Relaxed structures: Cd5Se2Te3

One point defect at a time was put into Cd5Se2Te3: Se-on-Te antisite (site 2 of 3); Cd-on-Te antisite (site 3 of 3). The perfect cell has 30 atoms. Its lattice was held, and the atoms relaxed.

Cd5Se2Te3 (Cm), relaxed in PBEsol (VASP):
{"group": "Cm", "cell": {"a": 14.842, "b": 4.486, "c": 10.961, "beta": 119.7}, "sites": [["Cd", "2a", 0.0004, 0, 0.0108], ["Cd", "2a", 0.1023, 0.5, 0.3875], ["Cd", "2a", 0.1945, 0, 0.7992], ["Cd", "2a", 0.3143, 0.5, 0.2161], ["Cd", "2a", 0.3882, 0, 0.5865], ["Se", "2a", 0.0056, 0, 0.2552], ["Se", "2a", 0.2984, 0.5, 0.4472], ["Te", "2a", 0.0928, 0.5, 0.6374], ["Te", "2a", 0.2053, 0, 0.061], ["Te", "2a", 0.3983, 0, 0.849]]}

A neutral Se-on-Te antisite (site 2 of 3) in Cd5Se2Te3 (Cm), 30-atom cell, relaxed in PBEsol (VASP):
30
Lattice="7.4211 -6.7293 -0.0134 7.4211 6.7293 -0.0134 -5.4144 0 9.5303" pbc="T T T"
Te 8.146 -4.491 1.423
Te 8.077 0 1.446
Te 8.146 4.491 1.423
Cd 10.843 0 1.905
Cd 3.478 -2.132 1.98
Cd 3.478 2.132 1.98
Te 4.074 -4.46 3.435
Se 4.082 0 3.449
Te 4.074 4.46 3.435
Cd 6.837 -4.485 3.913
Cd 6.711 0 3.916
Cd 6.837 4.485 3.913
Se 7.387 -2.23 5.246
Se 0.038 0 5.239
Se 7.387 2.23 5.246
Cd 2.656 0 5.723
Cd 2.567 -4.506 5.813
Cd 2.567 4.506 5.813
Se 3.304 -2.239 7.047
Se 3.304 2.239 7.047
Se 10.746 0 7.075
Cd 5.927 -2.264 7.474
Cd -1.446 0 7.456
Cd 5.927 2.264 7.474
Te 6.696 0 8.937
Te -0.703 -2.229 8.983
Te -0.703 2.229 8.983
Cd 2.083 -2.24 9.398
Cd 9.473 0 9.402
Cd 2.083 2.24 9.398

A neutral Cd-on-Te antisite (site 3 of 3) in Cd5Se2Te3 (Cm), 30-atom cell, relaxed in PBEsol (VASP):
30
Lattice="7.4211 -6.7293 -0.0134 7.4211 6.7293 -0.0134 -5.4144 0 9.5303" pbc="T T T"
Cd 14.428 0 0.461
Te 8.59 0 1.259
Te 8.133 -4.383 1.477
Te 8.133 4.383 1.477
Cd 3.491 -2.292 1.847
Cd 3.491 2.292 1.847
Cd 11.846 0 2.069
Te 4.176 0 3.318
Te 4.103 -4.425 3.595
Cd 7.01 0 3.602
Te 4.103 4.425 3.595
Cd 6.887 -4.454 3.987
Cd 6.887 4.454 3.987
Se 7.474 -2.139 5.147
Se 7.474 2.139 5.147
Se -0.09 0 5.338
Cd 2.546 0 5.672
Cd 2.573 -4.664 5.971
Cd 2.573 4.664 5.971
Se 3.141 -2.256 6.991
Se 3.141 2.256 6.991
Cd 5.744 -2.063 7.107
Cd 5.744 2.063 7.107
Se 10.537 0 7.503
Cd -1.589 0 7.625
Te -0.744 -2.447 8.837
Cd 6.389 0 8.849
Te -0.744 2.447 8.837
Cd 2.024 -2.147 9.412
Cd 2.024 2.147 9.412
